Relaxed structures from a DFT study of As on O's site in Nb2O5 (C2/c)

They can include metastable forms and reference structures, such as a clean host or a free molecule. Learned potentials proposed many of the starting structures, and made any amorphous part.

A periodic cell (AsNb48O119, charge +2, atomic moments summing to 0.7 μB), relaxed in r2SCAN:
168
Lattice="-12.7944 0 -0.0595 -3.5454 7.3394 -10.813 -3.5454 -7.3394 -10.813" pbc="T T T"
O -17.435 -0.352 -21
O -7.431 0.443 -20.285
O -10.264 -0.37 -19.64
O -12.788 0.286 -19.145
O -15.666 -0.257 -18.767
O -11.747 -2.07 -18.256
O -18.191 0.387 -18.294
Nb -9.954 -1.186 -17.589
Nb -6.37 -1.201 -17.608
O -8.162 -0.445 -17.586
Nb -12.798 1.235 -17.603
Nb -16.368 1.269 -17.631
O -14.582 1.997 -17.6
O -17.358 -2.054 -16.96
O -17.557 2.765 -16.991
O -10.959 0.394 -16.948
O -7.09 -2.709 -16.416
O -13.464 -0.249 -16.411
As -7.72 2.092 -16.426
O -9.446 2.606 -16.182
O -9.943 -2.157 -16.051
O -16.349 0.305 -16.077
O -6.063 -0.384 -15.553
O -12.365 2.186 -15.613
O -12.447 -2.787 -15.545
O -15.318 2.925 -14.969
Nb -10.633 -3.7 -14.87
Nb -7.034 -3.659 -14.86
O -15.247 -1.995 -14.899
Nb -17.011 -1.254 -14.922
Nb -13.469 -1.275 -14.88
Nb -10.736 1.193 -14.915
Nb -17.176 3.549 -14.932
Nb -13.551 3.674 -14.914
O -8.835 -4.357 -14.814
O -8.976 0.298 -14.808
Nb -7.18 0.65 -14.41
O -5.247 -2.789 -14.201
O -11.669 -0.323 -14.211
O -5.348 2.007 -14.161
O -11.686 4.567 -14.244
O -14.188 -4.59 -13.754
O -14.192 0.313 -13.777
O -14.209 5.186 -13.764
O -7.682 -1.931 -13.726
O -7.825 2.551 -13.639
O -17.053 -5.167 -13.377
O -17.103 -0.257 -13.388
O -10.633 2.225 -13.428
O -17.096 4.576 -13.432
O -10.632 -2.686 -13.346
O -13.157 -2.054 -12.864
O -13.15 2.835 -12.911
O -6.779 5.23 -12.879
O -6.788 -4.478 -12.813
O -6.79 0.373 -12.511
Nb -11.369 -6.056 -12.175
Nb -7.794 -6.059 -12.198
O -9.582 -5.339 -12.173
Nb -14.181 -3.615 -12.217
O -15.966 -2.884 -12.207
Nb -11.333 -1.174 -12.163
Nb -14.132 1.29 -12.24
O -15.926 2.039 -12.215
Nb -7.789 3.67 -12.211
Nb -11.354 3.762 -12.222
O -9.561 4.441 -12.212
Nb -4.994 6.141 -12.193
Nb -14.206 6.179 -12.215
Nb -4.942 -3.638 -12.147
O -9.551 -0.458 -12.092
Nb -4.891 1.324 -12.121
Nb -7.826 -1.335 -11.977
O -12.368 0.382 -11.557
O -12.387 -4.506 -11.535
O -5.954 2.829 -11.504
O -12.384 5.279 -11.542
O -5.959 -2.098 -11.438
O -14.905 -5.165 -11.075
O -14.911 -0.249 -11.118
O -14.901 4.623 -11.07
O -8.556 -2.834 -11.007
O -8.49 2.171 -10.987
O -8.511 7.067 -11.034
O -11.343 2.736 -10.706
O -11.37 -7.037 -10.639
O -4.946 -4.634 -10.63
O -11.34 -2.16 -10.63
O -4.887 0.306 -10.576
O -4.969 5.184 -10.645
O -13.872 -2.769 -10.167
O -13.859 2.102 -10.184
O -7.494 -5.264 -10.12
O -7.467 -0.4 -10.051
O -7.483 4.525 -10.149
Nb -14.851 -1.166 -9.554
Nb -14.908 -6.154 -9.542
Nb -5.676 -6.189 -9.488
O -10.327 -4.473 -9.464
Nb -12.121 -3.673 -9.484
Nb -5.593 -1.196 -9.459
O -10.27 0.471 -9.468
Nb -12.038 1.232 -9.502
Nb -8.486 1.193 -9.456
O -3.89 2.917 -9.476
Nb -14.891 3.628 -9.54
Nb -5.676 3.641 -9.462
O -10.3 5.362 -9.488
Nb -12.077 6.085 -9.5
Nb -8.498 6.063 -9.515
Nb -8.568 -3.811 -9.405
O -3.822 -1.965 -9.408
O -13.065 -0.314 -8.874
O -13.104 4.553 -8.854
O -13.125 -5.231 -8.839
O -6.666 -2.814 -8.81
O -6.683 2.091 -8.795
O -2.833 -4.54 -8.385
O -9.19 -2.182 -8.311
O -2.811 0.361 -8.334
O -9.212 2.733 -8.307
O -2.837 5.177 -8.329
O -5.666 -5.171 -7.977
O -12.05 2.209 -7.963
O -12.086 -2.704 -7.947
O -5.649 -0.266 -7.898
O -5.667 4.63 -7.931
O -14.55 -1.926 -7.505
O -14.586 2.842 -7.472
O -8.183 -4.536 -7.437
O -8.174 0.366 -7.412
Nb -6.412 -3.496 -6.948
Nb -2.795 -3.461 -6.93
O -4.642 -2.802 -6.847
Nb -9.229 -1.153 -6.789
Nb -12.771 -1.141 -6.761
O -10.98 -0.408 -6.801
Nb -2.817 1.299 -6.769
Nb -12.786 3.728 -6.798
Nb -9.221 3.728 -6.78
O -10.999 4.466 -6.785
Nb -6.384 1.292 -6.744
O -4.602 2.021 -6.744
O -7.418 -2.127 -6.087
O -13.804 0.409 -6.143
O -7.405 2.83 -6.093
O -9.964 -2.692 -5.639
O -3.525 -0.264 -5.624
O -9.931 2.187 -5.619
O -12.838 -2.189 -5.29
O -12.786 2.754 -5.259
O -6.382 0.291 -5.218
O -2.57 -2.827 -4.767
O -8.9 -0.351 -4.752
O -2.52 2.133 -4.705
O -5.321 -1.988 -4.082
Nb -3.546 -1.245 -4.083
O -11.715 0.472 -4.107
Nb -13.499 1.194 -4.107
Nb -9.923 1.195 -4.091
Nb -7.104 -1.238 -4.044
O -1.737 -0.353 -3.421
O -8.117 2.1 -3.414
O -4.258 0.304 -2.922
O -7.092 -0.269 -2.506
O -9.625 0.374 -2.05
O -12.45 -0.471 -1.44
O -2.453 0.362 -0.723

A periodic cell (AsNb48O119, charge +5), relaxed in r2SCAN:
168
Lattice="-12.7944 0 -0.0595 -3.5454 7.3394 -10.813 -3.5454 -7.3394 -10.813" pbc="T T T"
O -17.422 -0.367 -20.99
O -7.429 0.414 -20.237
O -10.21 -0.369 -19.594
O -12.772 0.3 -19.15
O -15.642 -0.28 -18.772
O -18.155 0.341 -18.327
O -11.7 -2.075 -18.202
Nb -6.239 -1.237 -17.66
Nb -9.964 -1.184 -17.575
Nb -16.327 1.24 -17.63
Nb -12.779 1.291 -17.605
O -14.579 2.009 -17.6
O -8.08 -0.524 -17.289
O -17.387 -2.142 -16.984
O -10.964 0.356 -16.959
O -17.497 2.755 -16.937
O -13.478 -0.272 -16.459
O -7.148 -2.608 -16.164
O -16.351 0.241 -16.111
O -9.916 2.746 -16.03
O -9.748 -2.013 -15.892
O -12.391 -2.775 -15.576
O -6.032 -0.375 -15.602
O -12.472 2.107 -15.579
Nb -7.778 -0.889 -15.056
As -6.907 2.474 -15.058
Nb -16.883 3.723 -14.967
O -8.868 -4.489 -14.913
Nb -10.66 -3.715 -14.88
O -15.242 -2.009 -14.908
Nb -17.019 -1.317 -14.931
Nb -13.465 -1.235 -14.913
O -8.979 0.52 -14.926
Nb -10.762 1.272 -14.865
O -15.216 2.874 -14.901
Nb -13.433 3.723 -14.899
Nb -7.061 -3.945 -14.78
O -5.306 -2.81 -14.186
O -11.686 -0.338 -14.23
O -5.34 2.209 -14.217
O -11.662 4.54 -14.236
O -14.183 -4.623 -13.766
O -14.202 0.31 -13.79
O -14.215 5.201 -13.766
O -7.944 -2.237 -13.691
O -7.867 2.828 -13.683
O -17.088 -0.254 -13.453
O -17.069 -5.191 -13.419
O -17.003 4.64 -13.405
O -10.661 -2.74 -13.341
O -10.654 2.189 -13.302
O -6.973 0.085 -13.14
O -13.173 -2.081 -12.878
O -6.791 -4.544 -12.839
O -13.17 2.833 -12.849
O -6.77 5.252 -12.822
Nb -14.197 1.289 -12.255
Nb -11.374 -6.091 -12.17
O -9.567 -5.364 -12.173
Nb -14.18 -3.639 -12.233
Nb -4.94 -3.627 -12.164
O -15.972 -2.896 -12.222
Nb -11.392 -1.208 -12.189
O -9.591 -0.491 -12.179
Nb -4.99 1.261 -12.246
O -16.042 1.977 -12.232
Nb -11.368 3.736 -12.177
Nb -14.196 6.168 -12.2
Nb -4.947 6.152 -12.156
Nb -7.822 -6.106 -12.105
O -9.575 4.469 -12.145
Nb -7.796 3.804 -12.026
Nb -7.811 -1.13 -11.932
O -12.407 0.371 -11.559
O -12.386 -4.533 -11.535
O -6.014 -2.139 -11.487
O -6.032 2.759 -11.516
O -12.381 5.275 -11.534
O -14.937 -0.28 -11.155
O -14.921 -5.173 -11.077
O -8.559 -2.823 -11.052
O -14.898 4.595 -11.081
O -8.537 2.159 -11.02
O -8.51 7.017 -11.017
O -5.054 0.223 -10.742
O -11.351 -7.062 -10.634
O -4.943 -4.65 -10.646
O -11.373 -2.164 -10.638
O -11.355 2.756 -10.633
O -4.958 5.13 -10.641
O -13.876 -2.806 -10.191
O -13.883 2.052 -10.196
O -7.476 -5.284 -10.149
O -7.517 -0.365 -10.129
O -7.476 4.53 -10.108
Nb -14.898 -6.162 -9.553
Nb -14.888 -1.244 -9.623
Nb -12.048 1.186 -9.561
Nb -14.885 3.59 -9.558
Nb -5.642 -6.161 -9.47
O -10.291 -4.45 -9.456
Nb -12.07 -3.724 -9.502
Nb -8.501 -3.734 -9.477
O -3.867 -2.011 -9.454
Nb -5.63 -1.282 -9.456
O -10.279 0.452 -9.487
O -3.88 2.856 -9.466
Nb -12.07 6.054 -9.494
Nb -8.528 1.275 -9.428
Nb -5.625 3.624 -9.441
O -10.273 5.348 -9.446
Nb -8.508 6.107 -9.425
O -13.08 -0.377 -8.864
O -13.109 4.52 -8.855
O -13.126 -5.248 -8.839
O -6.685 -2.809 -8.82
O -6.691 2.094 -8.809
O -9.203 -2.15 -8.355
O -2.821 0.285 -8.389
O -2.855 -4.639 -8.29
O -9.231 2.77 -8.322
O -2.875 5.117 -8.344
O -12.085 -2.727 -7.956
O -12.064 2.134 -7.98
O -5.658 -5.195 -7.918
O -5.654 -0.266 -7.945
O -5.633 4.625 -7.904
O -14.598 -2.015 -7.573
O -14.591 2.78 -7.491
O -8.186 -4.533 -7.43
O -8.175 0.384 -7.438
Nb -2.688 -3.509 -6.891
Nb -12.688 -1.099 -6.91
Nb -6.355 -3.649 -6.779
Nb -9.123 -1.195 -6.813
O -10.954 -0.435 -6.758
Nb -2.787 1.207 -6.829
Nb -6.355 1.294 -6.768
Nb -12.766 3.627 -6.833
O -11.006 4.434 -6.78
O -4.544 -3.02 -6.704
O -4.56 1.97 -6.749
Nb -9.23 3.716 -6.737
O -13.774 0.364 -6.199
O -7.397 -2.085 -6.136
O -7.362 2.859 -6.118
O -9.953 -2.712 -5.652
O -3.468 -0.374 -5.635
O -9.896 2.17 -5.628
O -12.926 -2.157 -5.342
O -12.778 2.692 -5.271
O -6.366 0.283 -5.244
O -2.506 2.016 -4.759
O -8.883 -0.365 -4.737
O -2.727 -3.084 -4.642
O -5.312 -1.996 -4.069
Nb -7.082 -1.227 -4.075
O -11.681 0.413 -4.095
Nb -13.448 1.13 -4.113
Nb -9.902 1.166 -4.088
Nb -3.575 -1.185 -4.009
O -1.712 -0.415 -3.424
O -8.104 2.091 -3.421
O -4.255 0.303 -2.921
O -7.074 -0.279 -2.525
O -9.602 0.362 -2.051
O -12.422 -0.434 -1.387
O -2.439 0.336 -0.701

A periodic cell (AsNb48O119, charge +4, atomic moments summing to 0.7 μB), relaxed in r2SCAN:
168
Lattice="-12.7944 0 -0.0595 -3.5454 7.3394 -10.813 -3.5454 -7.3394 -10.813" pbc="T T T"
O -17.414 -0.342 -20.983
O -7.419 0.428 -20.209
O -10.208 -0.359 -19.608
O -12.764 0.297 -19.169
O -15.609 -0.262 -18.781
O -18.111 0.337 -18.311
O -11.695 -2.065 -18.233
Nb -6.217 -1.224 -17.63
Nb -9.904 -1.147 -17.58
Nb -16.292 1.251 -17.608
Nb -12.765 1.26 -17.622
O -14.548 2.022 -17.621
O -8.042 -0.461 -17.212
O -17.362 -2.149 -16.984
O -10.958 0.367 -16.966
O -17.451 2.748 -16.917
O -13.464 -0.278 -16.471
O -7.135 -2.482 -16.08
O -16.225 0.224 -16.113
O -9.88 -2.118 -16.016
O -9.888 2.709 -16.031
O -12.415 -2.792 -15.573
O -5.853 -0.327 -15.625
O -12.492 2.116 -15.583
As -6.948 2.096 -15.084
Nb -16.942 3.75 -14.953
O -8.847 -4.448 -14.908
Nb -10.652 -3.706 -14.888
O -15.197 -2.058 -14.905
Nb -16.949 -1.314 -14.924
Nb -13.443 -1.234 -14.914
Nb -7.604 -0.733 -14.934
O -9.111 0.357 -14.85
Nb -10.788 1.289 -14.872
O -15.242 2.899 -14.923
Nb -13.472 3.719 -14.902
Nb -7.046 -3.888 -14.752
O -5.359 2.188 -14.256
O -5.286 -2.768 -14.166
O -11.722 -0.334 -14.215
O -11.662 4.544 -14.24
O -14.19 -4.622 -13.756
O -14.224 0.3 -13.78
O -7.849 2.834 -13.795
O -14.206 5.211 -13.756
O -7.92 -2.168 -13.659
O -17.054 -5.15 -13.412
O -10.641 -2.707 -13.365
O -17.015 -0.266 -13.433
O -16.995 4.651 -13.385
O -10.664 2.185 -13.301
O -6.876 0.088 -13.081
O -13.164 -2.084 -12.869
O -13.181 2.835 -12.864
O -6.781 -4.504 -12.83
O -6.755 5.262 -12.832
Nb -14.222 1.301 -12.258
O -16.054 1.978 -12.256
Nb -11.359 -6.077 -12.179
O -9.563 -5.345 -12.183
Nb -14.17 -3.644 -12.223
O -15.956 -2.879 -12.198
Nb -11.403 -1.19 -12.195
Nb -5.004 1.224 -12.245
Nb -11.367 3.751 -12.186
O -9.562 4.446 -12.17
Nb -14.192 6.194 -12.201
Nb -4.951 6.184 -12.161
Nb -7.811 -6.106 -12.133
Nb -4.924 -3.605 -12.143
O -9.591 -0.464 -12.133
Nb -7.775 3.767 -12.124
Nb -7.857 -1.172 -11.875
O -12.409 0.377 -11.563
O -6.027 2.757 -11.553
O -12.384 -4.527 -11.533
O -5.994 -2.122 -11.454
O -12.381 5.287 -11.54
O -14.929 -0.268 -11.123
O -14.897 4.625 -11.069
O -14.924 -5.151 -11.043
O -8.539 -2.816 -11.026
O -8.516 2.164 -11.041
O -8.5 7.042 -11.019
O -11.372 -2.158 -10.653
O -5.023 0.239 -10.712
O -4.955 5.154 -10.654
O -11.337 -7.052 -10.644
O -4.928 -4.635 -10.63
O -11.364 2.76 -10.65
O -13.867 -2.797 -10.173
O -13.886 2.072 -10.204
O -7.469 4.531 -10.164
O -7.469 -5.268 -10.126
O -7.498 -0.347 -10.112
Nb -14.873 -1.233 -9.59
Nb -12.053 1.188 -9.566
Nb -14.883 3.612 -9.554
Nb -14.892 -6.14 -9.517
Nb -5.635 -6.148 -9.463
O -10.281 -4.442 -9.463
Nb -12.073 -3.703 -9.49
O -10.276 0.472 -9.499
O -3.882 2.886 -9.489
Nb -5.635 3.646 -9.463
O -10.266 5.358 -9.479
Nb -12.063 6.076 -9.499
Nb -8.489 6.081 -9.456
Nb -8.498 -3.763 -9.429
O -3.854 -2.008 -9.42
Nb -5.614 -1.285 -9.441
Nb -8.525 1.296 -9.439
O -13.08 -0.362 -8.863
O -13.101 4.539 -8.859
O -13.106 -5.233 -8.829
O -6.667 -2.803 -8.794
O -6.687 2.116 -8.821
O -2.822 0.298 -8.369
O -9.184 -2.149 -8.343
O -9.228 2.78 -8.332
O -2.869 5.127 -8.313
O -2.831 -4.657 -8.207
O -12.066 -2.702 -7.96
O -12.058 2.146 -7.992
O -5.65 -5.184 -7.909
O -5.637 -0.252 -7.937
O -5.615 4.666 -7.938
O -14.578 -2.025 -7.529
O -14.58 2.801 -7.498
O -8.178 -4.53 -7.435
O -8.164 0.391 -7.447
Nb -12.696 -1.089 -6.865
Nb -6.345 -3.637 -6.763
Nb -2.686 -3.509 -6.798
Nb -9.138 -1.173 -6.808
O -10.945 -0.408 -6.788
Nb -2.806 1.249 -6.823
Nb -6.355 1.291 -6.771
O -4.568 2.024 -6.77
Nb -12.742 3.639 -6.844
Nb -9.202 3.749 -6.754
O -10.989 4.45 -6.804
O -4.545 -3.001 -6.664
O -13.782 0.379 -6.179
O -7.387 -2.086 -6.124
O -7.385 2.837 -6.127
O -9.937 -2.689 -5.645
O -3.512 -0.282 -5.633
O -9.912 2.186 -5.635
O -12.793 -2.144 -5.321
O -12.76 2.707 -5.278
O -6.362 0.297 -5.241
O -8.875 -0.349 -4.75
O -2.498 2.087 -4.76
O -2.526 -2.823 -4.714
O -5.299 -1.961 -4.071
Nb -7.082 -1.234 -4.073
Nb -3.527 -1.216 -4.07
O -11.682 0.436 -4.09
Nb -13.44 1.166 -4.109
Nb -9.894 1.188 -4.104
O -1.708 -0.356 -3.407
O -8.112 2.097 -3.424
O -4.223 0.313 -2.903
O -7.078 -0.269 -2.53
O -9.601 0.376 -2.048
O -12.423 -0.414 -1.387
O -2.429 0.37 -0.688

A periodic cell (AsNb48O119, charge -1), relaxed in r2SCAN:
168
Lattice="-12.7944 0 -0.0595 -3.5454 7.3394 -10.813 -3.5454 -7.3394 -10.813" pbc="T T T"
O -17.443 -0.324 -20.973
O -7.424 0.468 -20.25
O -10.265 -0.38 -19.645
O -12.773 0.301 -19.138
O -15.654 -0.245 -18.761
O -11.772 -2.073 -18.256
O -18.177 0.424 -18.279
Nb -10.005 -1.184 -17.572
Nb -6.384 -1.135 -17.551
O -8.211 -0.513 -17.631
Nb -16.389 1.332 -17.599
Nb -12.793 1.28 -17.593
O -14.573 2.006 -17.609
O -17.359 -2.056 -16.966
O -17.424 2.867 -17.017
O -10.99 0.384 -16.913
As -7.562 2.125 -16.657
O -13.502 -0.294 -16.466
O -7.098 -2.715 -16.41
O -16.378 0.324 -16.07
O -9.949 -2.163 -16.036
O -10.119 2.765 -15.927
O -12.465 -2.807 -15.552
O -6.062 -0.46 -15.495
O -12.593 2.055 -15.524
Nb -17.162 3.583 -14.984
O -8.86 -4.411 -14.865
Nb -10.654 -3.704 -14.876
Nb -7.069 -3.687 -14.874
O -15.267 -1.984 -14.908
Nb -13.483 -1.255 -14.914
Nb -17.049 -1.239 -14.901
O -15.347 2.93 -14.945
Nb -13.554 3.638 -14.902
O -9.002 0.404 -14.784
Nb -10.743 1.235 -14.849
Nb -7.174 0.966 -14.663
O -5.261 -2.812 -14.188
O -11.726 -0.38 -14.213
O -5.336 2.066 -14.206
O -11.705 4.532 -14.238
O -14.184 -4.602 -13.775
O -14.221 0.316 -13.768
O -7.764 -2.146 -13.679
O -14.238 5.194 -13.738
O -7.847 2.646 -13.618
O -17.112 4.611 -13.451
O -17.033 -5.177 -13.374
O -10.653 -2.711 -13.351
O -17.058 -0.256 -13.365
O -10.721 2.163 -13.278
O -13.183 -2.072 -12.857
O -13.21 2.862 -12.862
O -6.797 5.255 -12.875
O -6.768 -4.533 -12.824
O -6.775 0.334 -12.671
Nb -11.372 -6.083 -12.207
Nb -7.809 -6.065 -12.197
O -9.591 -5.342 -12.206
Nb -14.177 -3.631 -12.23
Nb -4.954 -3.624 -12.157
O -15.967 -2.904 -12.213
Nb -11.374 -1.146 -12.202
Nb -14.196 1.298 -12.233
O -15.983 2.02 -12.205
Nb -7.816 3.714 -12.165
Nb -11.385 3.764 -12.194
O -9.602 4.465 -12.198
Nb -4.98 6.116 -12.206
Nb -14.217 6.18 -12.203
Nb -7.805 -1.252 -12.08
O -9.571 -0.473 -12.137
Nb -4.966 1.276 -12.11
O -12.382 -4.531 -11.553
O -12.38 0.403 -11.555
O -5.959 -2.096 -11.452
O -5.989 2.826 -11.497
O -12.421 5.291 -11.541
O -14.905 -5.185 -11.101
O -14.898 -0.241 -11.096
O -8.501 -2.774 -10.983
O -8.509 2.175 -10.975
O -14.938 4.655 -11.03
O -8.534 7.063 -11.036
O -11.363 -7.045 -10.658
O -11.36 -2.163 -10.677
O -4.954 -4.643 -10.643
O -4.937 0.286 -10.586
O -11.373 2.791 -10.643
O -4.975 5.18 -10.641
O -7.497 -5.28 -10.154
O -13.864 -2.784 -10.183
O -13.888 2.123 -10.167
O -7.461 -0.39 -10.077
O -7.502 4.546 -10.126
Nb -5.688 -6.226 -9.54
Nb -14.906 -6.092 -9.517
O -10.281 -4.44 -9.461
Nb -12.06 -3.676 -9.499
O -3.817 -1.948 -9.465
Nb -14.832 -1.201 -9.55
O -10.285 0.485 -9.486
Nb -12.053 1.247 -9.501
Nb -8.487 1.169 -9.457
Nb -5.694 3.644 -9.456
Nb -14.906 3.651 -9.503
O -10.324 5.372 -9.484
Nb -12.113 6.117 -9.477
Nb -8.541 6.084 -9.495
Nb -8.484 -3.76 -9.425
Nb -5.642 -1.287 -9.407
O -3.899 2.936 -9.441
O -13.057 -0.302 -8.881
O -13.1 -5.219 -8.85
O -6.684 -2.831 -8.792
O -6.702 2.099 -8.804
O -13.107 4.557 -8.838
O -2.817 -4.456 -8.447
O -9.202 -2.167 -8.334
O -2.811 0.336 -8.322
O -9.226 2.723 -8.307
O -2.813 5.198 -8.257
O -5.746 -5.194 -8.01
O -12.04 -2.689 -7.973
O -5.656 -0.214 -7.94
O -12.069 2.2 -7.946
O -5.71 4.608 -7.918
O -14.48 -1.934 -7.519
O -14.59 2.842 -7.461
O -8.174 -4.526 -7.407
O -8.168 0.367 -7.422
Nb -2.936 -3.349 -6.978
O -4.697 -2.555 -7.01
Nb -6.27 -3.714 -6.757
Nb -9.141 -1.217 -6.782
Nb -12.721 -1.13 -6.769
O -10.921 -0.447 -6.786
Nb -2.808 1.285 -6.77
Nb -12.797 3.741 -6.784
Nb -9.233 3.711 -6.779
O -11.006 4.459 -6.786
Nb -6.379 1.29 -6.747
O -4.595 2.018 -6.748
O -13.788 0.41 -6.156
O -7.378 -2.122 -6.113
O -7.417 2.825 -6.109
O -9.943 -2.73 -5.628
O -3.533 -0.249 -5.617
O -9.942 2.164 -5.634
O -12.787 -2.141 -5.272
O -6.372 0.278 -5.23
O -12.784 2.76 -5.245
O -2.561 -2.77 -4.822
O -8.891 -0.365 -4.739
O -2.506 2.109 -4.708
O -5.314 -2.019 -4.105
Nb -7.107 -1.297 -4.089
Nb -3.546 -1.24 -4.08
O -11.719 0.458 -4.112
Nb -13.505 1.2 -4.106
Nb -9.93 1.171 -4.104
O -1.746 -0.341 -3.413
O -8.128 2.081 -3.434
O -4.28 0.294 -2.924
O -7.111 -0.294 -2.553
O -9.638 0.374 -2.056
O -12.465 -0.448 -1.419
O -2.461 0.341 -0.718

A periodic cell (AsNb48O119, charge +5), relaxed in r2SCAN:
168
Lattice="-12.7944 0 -0.0595 -3.5454 7.3394 -10.813 -3.5454 -7.3394 -10.813" pbc="T T T"
O -17.455 -0.352 -20.979
O -7.468 0.424 -20.265
O -10.276 -0.39 -19.676
O -12.793 0.252 -19.148
O -15.677 -0.295 -18.746
O -11.776 -2.13 -18.267
O -18.217 0.351 -18.253
Nb -10.09 -1.334 -17.602
Nb -6.334 -1.257 -17.551
Nb -16.344 1.215 -17.614
Nb -12.793 1.189 -17.592
O -14.572 1.964 -17.586
O -8.265 -0.238 -17.533
As -8.256 1.539 -17.18
O -11.003 0.271 -16.956
O -17.415 -2.066 -16.946
O -17.517 2.729 -16.927
O -7.196 -2.66 -16.387
O -13.501 -0.287 -16.423
O -9.68 2.389 -16.367
O -16.359 0.27 -16.056
O -9.952 -2.189 -16.023
O -12.471 -2.822 -15.551
O -12.345 2.132 -15.595
O -6.104 -0.291 -15.511
O -8.788 0.515 -14.952
Nb -17.049 3.6 -14.96
O -8.879 -4.437 -14.857
Nb -10.683 -3.755 -14.861
Nb -7.106 -3.708 -14.87
O -15.292 -1.996 -14.885
Nb -17.057 -1.259 -14.881
Nb -13.498 -1.307 -14.892
Nb -10.697 1.155 -14.891
O -15.265 2.902 -14.948
Nb -13.473 3.657 -14.914
Nb -7.022 0.964 -14.377
O -5.306 -2.783 -14.203
O -11.652 -0.371 -14.234
O -5.292 2.057 -14.155
O -11.675 4.546 -14.235
O -14.174 0.302 -13.785
O -7.786 2.743 -13.8
O -14.203 5.159 -13.754
O -14.223 -4.628 -13.74
O -7.811 -2.16 -13.674
O -17.08 -5.184 -13.373
O -17.094 -0.243 -13.35
O -10.607 2.196 -13.418
O -17.041 4.585 -13.421
O -10.667 -2.749 -13.333
O -13.185 -2.077 -12.866
O -13.123 2.813 -12.897
O -6.778 5.235 -12.857
O -6.801 -4.534 -12.826
O -6.816 0.31 -12.654
Nb -11.412 -6.071 -12.153
Nb -7.857 -6.07 -12.221
O -9.619 -5.337 -12.187
Nb -14.218 -3.63 -12.217
O -16.006 -2.904 -12.21
Nb -11.36 -1.22 -12.179
O -9.584 -0.469 -12.166
Nb -14.099 1.258 -12.242
O -15.893 2.065 -12.182
Nb -11.359 3.738 -12.198
Nb -7.795 3.695 -12.207
O -9.558 4.435 -12.197
Nb -14.217 6.144 -12.208
Nb -4.959 6.093 -12.218
Nb -4.98 -3.654 -12.145
Nb -4.815 1.328 -12.095
Nb -7.898 -1.401 -12.02
O -12.431 -4.523 -11.521
O -6.002 -2.106 -11.464
O -12.386 0.352 -11.542
O -5.963 2.795 -11.526
O -12.394 5.253 -11.527
O -14.945 -0.265 -11.135
O -8.481 2.139 -11.053
O -8.534 7.05 -11.059
O -14.943 -5.153 -11.021
O -8.595 -2.844 -10.973
O -14.918 4.617 -11.047
O -11.347 2.71 -10.688
O -4.974 5.163 -10.657
O -11.394 -7.047 -10.615
O -4.987 -4.629 -10.6
O -11.351 -2.182 -10.631
O -4.908 0.306 -10.563
O -13.896 -2.782 -10.166
O -13.867 2.086 -10.172
O -7.492 4.516 -10.162
O -7.506 -5.295 -10.112
O -7.494 -0.414 -10.091
Nb -5.693 -6.303 -9.65
Nb -14.911 -1.191 -9.579
Nb -14.903 -6.151 -9.503
O -10.356 -4.501 -9.459
Nb -12.15 -3.684 -9.485
Nb -5.634 -1.208 -9.491
O -10.281 0.45 -9.485
Nb -12.055 1.198 -9.5
Nb -8.497 1.178 -9.501
O -3.912 2.903 -9.48
Nb -14.9 3.604 -9.53
Nb -5.685 3.622 -9.47
O -10.328 5.336 -9.502
Nb -12.104 6.064 -9.496
Nb -8.54 6.051 -9.541
Nb -8.6 -3.86 -9.393
O -3.877 -1.99 -9.429
O -13.099 -0.351 -8.854
O -13.145 -5.247 -8.812
O -6.633 -2.896 -8.8
O -6.708 2.09 -8.809
O -13.138 4.535 -8.839
O -9.166 -2.22 -8.281
O -2.831 0.322 -8.339
O -9.247 2.701 -8.333
O -2.864 5.174 -8.288
O -2.852 -4.634 -8.214
O -12.074 2.175 -7.953
O -5.526 -5.323 -7.877
O -12.108 -2.711 -7.948
O -5.693 -0.33 -7.897
O -5.602 4.651 -7.938
O -14.609 -1.999 -7.533
O -14.616 2.821 -7.469
O -8.16 -4.579 -7.445
O -8.194 0.348 -7.432
Nb -6.466 -3.463 -6.942
Nb -2.702 -3.478 -6.793
Nb -9.241 -1.155 -6.787
Nb -12.766 -1.117 -6.811
O -10.998 -0.404 -6.804
Nb -6.408 1.26 -6.752
Nb -2.845 1.266 -6.776
O -4.626 1.986 -6.767
Nb -9.285 3.626 -6.768
Nb -12.807 3.683 -6.805
O -11.032 4.439 -6.784
O -4.612 -3.05 -6.69
O -13.825 0.377 -6.164
O -7.401 -2.109 -6.067
O -7.434 2.799 -6.109
O -9.941 -2.711 -5.637
O -3.538 -0.312 -5.63
O -9.969 2.136 -5.619
O -12.868 -2.197 -5.325
O -12.811 2.733 -5.258
O -6.404 0.285 -5.208
O -2.594 -2.905 -4.746
O -8.922 -0.377 -4.745
O -2.54 2.106 -4.725
O -5.343 -1.997 -4.074
Nb -3.566 -1.275 -4.082
O -11.754 0.441 -4.11
Nb -9.969 1.148 -4.066
Nb -13.541 1.181 -4.101
Nb -7.111 -1.219 -4.015
O -1.757 -0.384 -3.421
O -8.158 2.061 -3.408
O -4.282 0.275 -2.933
O -7.101 -0.282 -2.466
O -9.64 0.351 -2.043
O -12.45 -0.464 -1.429
O -2.45 0.347 -0.717
